TiNbRh4Al2 (Pmm2)

TiNbRh4Al2 was derived from TiNbCo4Al2 (Pmm2; itself made from TiCo3 by substitution) by replacing Co by Rh.

How was it computed?
VASP relaxed the cell in PBEsol, with PBE PAW potentials (Al, Ti_sv, Nb_sv, Rh_pv), a 500 eV cutoff, Gaussian smearing of 0.1 eV. That geometry also served for r2SCAN+rVV10 (VASP). A copy was also relaxed with the machine-learned potential PET-OMat-S.

Computing times, on virtual CPUs of a shared server
Method | k-points | One run
PBEsol (VASP) | 9×10×5 | 2.9 min on 2 CPUs
r2SCAN+rVV10 (VASP) | 9×10×5 | 5.8 min on 8 CPUs
PET-OMat-S | n/a | under 1 s on 1 CPU
One run is the wall time to compute the 8-atom cell from scratch, at fixed geometry with those k-points, plus any analysis of its bands, orbitals and charges, which differs between methods.

The density of states is a broadened average over interpolated bands, and can be 20% or more from the value at the Fermi level itself.

Where are the atoms?
data_TiNbRh4Al2
_symmetry_space_group_name_H-M 'Pmm2'
_symmetry_Int_Tables_number 25
_cell_length_a 3.854
_cell_length_b 3.978
_cell_length_c 7.538
_cell_angle_alpha 90
_cell_angle_beta 90
_cell_angle_gamma 90
loop_
_atom_site_label
_atom_site_fract_x
_atom_site_fract_y
_atom_site_fract_z
Al1 0.5 0.5 0.9895
Al2 0 0.5 0.2685
Ti1 0 0 0.5201
Rh1 0 0.5 0.7597
Rh2 0.5 0 0.7396
Rh3 0.5 0 0.2278
Rh4 0.5 0.5 0.4992
Nb1 0 0 0.9957

What does the calculation predict?
Method | Formation energy (eV/atom) | Volume per atom (Å³) | Bulk modulus (GPa) | Density of states at E_F (states/eV per atom)
PBEsol | −0.626 | 14.45 | n/a | 0.72
PET-OMat-S | −0.645 | 14.95 | 175 | n/a
r2SCAN+rVV10 | n/a | n/a | n/a | 0.65

It has no band gap in PBEsol.

What is known of its stability?
At 0 K, PET-OMat-S finds no imaginary vibration in a supercell of 32 atoms.